PdO8ICl (R3)

This crystal was derived from NiO8ICl (R3; itself made from NiO8Cl2 by substitution) by replacing Ni by Pd.

The geometry is from r2SCAN+rVV10 (our DFT code, 500 eV cutoff) under symmetry constraints. Values from rVV10 (our DFT code) follow a separate relaxation.

Computing times, on virtual CPUs of a shared Intel Xeon (Granite Rapids) server
Method | k-points | One run
r2SCAN+rVV10 (our DFT code) | 7×7×7 | 4.4 min on 1 CPU
r2SCAN+rVV10 (VASP) | 7×7×7 | not given
rVV10 (our DFT code) | 7×7×7 | 2.5 min on 1 CPU
HSE06 (our DFT code) | 4×4×4 | 3.2 min on 2 CPUs
One run is the wall time to compute the 11-atom cell from scratch, at fixed geometry with those k-points, plus any analysis of its bands, orbitals and charges, which differs between methods.

The density of states is a broadened average over interpolated bands, and can be 20% or more from the value at the Fermi level itself. The orbitals' densities at the program's own Fermi level add up to more than the r2SCAN+rVV10 density of states. Two such values in three are over 10% too low, and some by half. The formation energy's elemental references include the I2 molecule.

The crystal is trigonal (R3). Its primitive cell in extended XYZ format, in Å:
11
Lattice="2.5149 -4.3559 0 -2.5149 -4.3559 0 0 2.9039 -7.146" pbc="T T T"
O 0 0 -3.489
O 0 -5.808 -3.239
O 0.84 -4.4 -5.957
O -1.715 -2.883 -5.957
O 0.876 -1.429 -5.957
O -1.141 -1.535 -1.307
O 1.756 -2.6 -1.307
O -0.615 -4.576 -1.307
Cl 0 -5.808 -1.822
Pd 0 0 -0.137
I 0 0 -5.252

Property | Method and value
Formation energy (eV/atom) | r2SCAN+rVV10 gives 0.028, rVV10 gives 0.005
Volume per atom (Å³) | r2SCAN+rVV10 gives 14.23, rVV10 gives 14.81
Density of states within 0.4 eV of E_F (states/eV per atom) | r2SCAN+rVV10 gives 0.49, rVV10 gives 0.48
Highest phonon at Γ (cm⁻¹) | rVV10 gives 1106

It has no band gap in r2SCAN+rVV10, and the states at the Fermi level are mainly Pd d and O p.

At 0 K, rVV10 finds it unstable, with imaginary vibration at the zone centre (down to 97i cm⁻¹). In r2SCAN+rVV10 it is unstable against its elements.